Relaxed structures: PtNiGe

In PtNiGe, every Ni atom was replaced by Co, Pd or Ir. Each began in the structure of PtNiGe, and the atoms and the lattice relaxed within its symmetry.

PtNiGe (I-4m2), relaxed in PBEsol (GPAW):
{"group": "I-4m2", "cell": {"a": 3.821, "c": 6.122}, "sites": [["Ge", "2a", 0, 0, 0], ["Ni", "2d", 0, 0.5, 0.75], ["Pt", "2c", 0, 0.5, 0.25]]}

PtPdGe (I-4m2), held on the lattice of PtNiGe, relaxed in PBEsol (GPAW):
{"group": "I-4m2", "cell": {"a": 3.821, "c": 6.122}, "sites": [["Ge", "2a", 0, 0, 0], ["Pd", "2d", 0, 0.5, 0.75], ["Pt", "2c", 0, 0.5, 0.25]]}
